Relaxed structures: Hf2FeIr2CoGa2

The amount of Al in Hf2FeIr2CoGa2 was varied, by putting it in place of one Ga atom in cells of 32 and 16 atoms. In each cell the atoms and the lattice relaxed.

Al substituting for Ga in Hf2FeIr2CoGa2 (P-4m2), 12.5% Al, spin-polarized, relaxed in PBEsol:
32
Lattice="0 8.672 0 -8.6719 0 0 -4.336 4.336 6.1361" pbc="T T T"
Ir -6.501 2.168 0.002
Ir -2.171 2.168 0.002
Fe -8.672 4.34 0.003
Fe -8.672 8.668 0.003
Hf -8.672 2.168 1.527
Hf -4.336 2.168 1.533
Ga -6.505 4.338 1.535
Ga -2.167 4.338 1.535
Hf -8.672 6.504 1.532
Hf -4.336 6.504 1.539
Ga -6.505 8.67 1.535
Ga -2.167 8.67 1.535
Ir -8.672 4.321 3.079
Ir -4.336 4.333 3.066
Co -10.833 6.504 3.063
Co -6.511 6.504 3.063
Ir -8.672 8.687 3.079
Ir -4.336 8.675 3.066
Co -10.831 10.84 3.075
Co -6.513 10.84 3.075
Hf -10.844 4.341 4.603
Hf -6.5 4.341 4.603
Ga -8.672 6.504 4.599
Ga -4.336 6.504 4.6
Hf -10.844 8.667 4.603
Hf -6.5 8.667 4.603
Al -8.672 10.84 4.601
Ga -4.336 10.84 4.603
Fe -8.672 8.679 6.132
Ir -10.825 10.84 6.125
Ir -6.519 10.84 6.125
Fe -8.672 13.001 6.132

Al substituting for Ga in Hf2FeIr2CoGa2 (P-4m2), 25% Al, spin-polarized, relaxed in PBEsol:
16
Lattice="-4.3391 4.3391 0 4.3391 4.3391 0 0 -4.3391 -6.1265" pbc="T T T"
Hf 0 -2.17 -4.615
Ga -2.17 0 -4.595
Ga 2.17 0 -4.595
Hf 0 2.17 -4.578
Ir 0 -0.022 -3.055
Co -2.184 2.17 -3.062
Co 2.184 2.17 -3.062
Ir 0 4.361 -3.055
Ga 0 2.17 -1.532
Hf -2.17 4.339 -1.531
Hf 2.17 4.339 -1.531
Al 0 6.509 -1.532
Fe 0 4.351 -0.001
Ir -2.148 6.509 -0.008
Ir 2.148 6.509 -0.008
Fe 0 8.666 -0.001
